Relaxed structures: Sb4Se3Te3

In Sb4Se3Te3, one Te atom in 12 (site 1 of 3) was replaced by P, As or Br. All runs used one cell of 40 atoms, in which the atoms and the lattice relaxed.

Sb4Se3Te3 (Pm), relaxed in PBE+D3(BJ):
{"group": "Pm", "cell": {"a": 7.188, "b": 4.152, "c": 10.047, "beta": 103.61}, "sites": [["Sb", "1a", 0.4099, 0, 0.2079], ["Sb", "1a", 0.5994, 0, 0.7901], ["Sb", "1b", 0.0942, 0.5, 0.7893], ["Sb", "1b", 0.8945, 0.5, 0.2034], ["Se", "1a", 0.209, 0, 0.6374], ["Se", "1a", 0.7844, 0, 0.3604], ["Se", "1b", 0.7178, 0.5, 0.6362], ["Te", "1a", 0.9986, 0, 0.9987], ["Te", "1b", 0.2943, 0.5, 0.3839], ["Te", "1b", 0.498, 0.5, 0.9927]]}

P substituting for Te (site 1 of 3) in Sb4Se3Te3 (Pm), 1 in 12, relaxed in PBE+D3(BJ):
40
Lattice="4.8277 0 9.6882 -7.1715 8.2205 -0.0358 -7.1715 -8.2205 -0.0358" pbc="T T T"
Sb -1.174 -1.96 1.769
Sb -1.174 1.96 1.769
Sb -12.008 0 1.868
Sb -4.718 -4.102 2.048
Sb -8.442 -2.058 1.962
Sb -4.732 0 2.049
Sb -8.442 2.058 1.962
Sb -4.718 4.102 2.048
Se -2.369 -4.022 3.445
Se -9.717 0 3.425
Se -2.396 0 3.439
Se -2.369 4.022 3.445
Te -6.014 -6.185 3.69
Te -6.014 6.185 3.69
Te -6.01 -2.05 3.761
Te -6.01 2.05 3.761
Se -3.49 -2.054 6.049
Se -3.49 2.054 6.049
Se -3.452 -6.185 6.133
Se -7.147 -4.08 6.133
Se 0.052 0 6.114
Se -7.147 4.08 6.133
Se -3.452 6.185 6.133
Se -7.19 0 6.161
Sb -1.147 -2.03 7.522
Sb -1.147 2.03 7.522
Sb -4.714 -4.134 7.571
Sb -4.696 0 7.613
Sb -4.714 4.134 7.571
Sb -8.414 -1.935 7.778
Sb -8.414 1.935 7.778
Sb 2.672 0 7.86
P -9.55 0 9.51
Te -2.341 -4.071 9.649
Te -5.912 -2.065 9.575
Te 1.221 -2.056 9.602
Te -2.357 0 9.639
Te -5.912 2.065 9.575
Te 1.221 2.056 9.602
Te -2.341 4.071 9.649

As substituting for Te (site 1 of 3) in Sb4Se3Te3 (Pm), 1 in 12, relaxed in PBE+D3(BJ):
40
Lattice="4.8328 0 9.6814 -7.1907 8.2347 -0.03 -7.1907 -8.2347 -0.03" pbc="T T T"
Sb -1.18 -1.95 1.766
Sb -1.18 1.95 1.766
Sb -12.006 0 1.917
Sb -8.47 -2.071 1.98
Sb -4.74 0 2.043
Sb -8.47 2.071 1.98
Sb -4.716 -4.121 2.065
Sb -4.716 4.121 2.065
Se -2.413 0 3.443
Se -2.411 -4.098 3.482
Se -9.7 0 3.462
Se -2.411 4.098 3.482
Te -6.045 -6.199 3.692
Te -6.045 6.199 3.692
Te -6.02 -2.055 3.755
Te -6.02 2.055 3.755
Se -3.484 -6.197 6.126
Se -7.185 -4.088 6.119
Se -3.509 -2.062 6.062
Se -7.205 0 6.13
Se 0.024 0 6.114
Se -3.509 2.062 6.062
Se -7.185 4.088 6.119
Se -3.484 6.197 6.126
Sb -1.168 -2.025 7.542
Sb -1.168 2.025 7.542
Sb -4.713 -4.132 7.603
Sb -4.711 0 7.618
Sb -4.713 4.132 7.603
Sb -8.4 -2.009 7.678
Sb -8.4 2.009 7.678
Sb 2.646 0 7.828
Te -2.361 -4.09 9.638
Te -5.944 -2.061 9.574
Te 1.208 -2.063 9.596
As -9.554 0 9.593
Te -2.376 0 9.624
Te -5.944 2.061 9.574
Te 1.208 2.063 9.596
Te -2.361 4.09 9.638

Br substituting for Te (site 1 of 3) in Sb4Se3Te3 (Pm), 1 in 12, relaxed in PBE+D3(BJ):
40
Lattice="4.8204 0 9.7854 -7.1632 8.3612 -0.034 -7.1632 -8.3612 -0.034" pbc="T T T"
Br -0.014 0 0.017
Sb -4.726 -4.151 1.949
Sb -8.401 -2.1 1.917
Sb -8.401 2.1 1.917
Sb -4.726 4.151 1.949
Sb -11.875 0 2.041
Sb -4.714 0 1.989
Sb -1.239 -2.105 2.108
Sb -1.239 2.105 2.108
Se -2.375 -4.136 3.49
Se -9.59 0 3.45
Se -2.375 4.136 3.49
Se -2.382 0 3.559
Te -5.963 -2.081 3.684
Te -5.963 2.081 3.684
Te -5.942 -6.222 3.753
Te -5.942 6.222 3.753
Se -3.528 -6.237 6.145
Se -3.528 6.237 6.145
Se -7.199 -4.117 6.213
Se -3.49 -2.08 6.211
Se -7.158 0 6.15
Se -3.49 2.08 6.211
Se -7.199 4.117 6.213
Se 0.08 0 6.256
Sb -8.346 -2.092 7.592
Sb 2.42 0 7.627
Sb -8.346 2.092 7.592
Sb -4.715 -4.139 7.705
Sb -4.709 0 7.665
Sb -4.715 4.139 7.705
Sb -1.161 -2.115 7.768
Sb -1.161 2.115 7.768
Te -2.357 -4.184 9.735
Te -5.941 -2.073 9.66
Te 1.28 -2.087 9.688
Te -2.347 0 9.744
Te -5.941 2.073 9.66
Te 1.28 2.087 9.688
Te -2.357 4.184 9.735
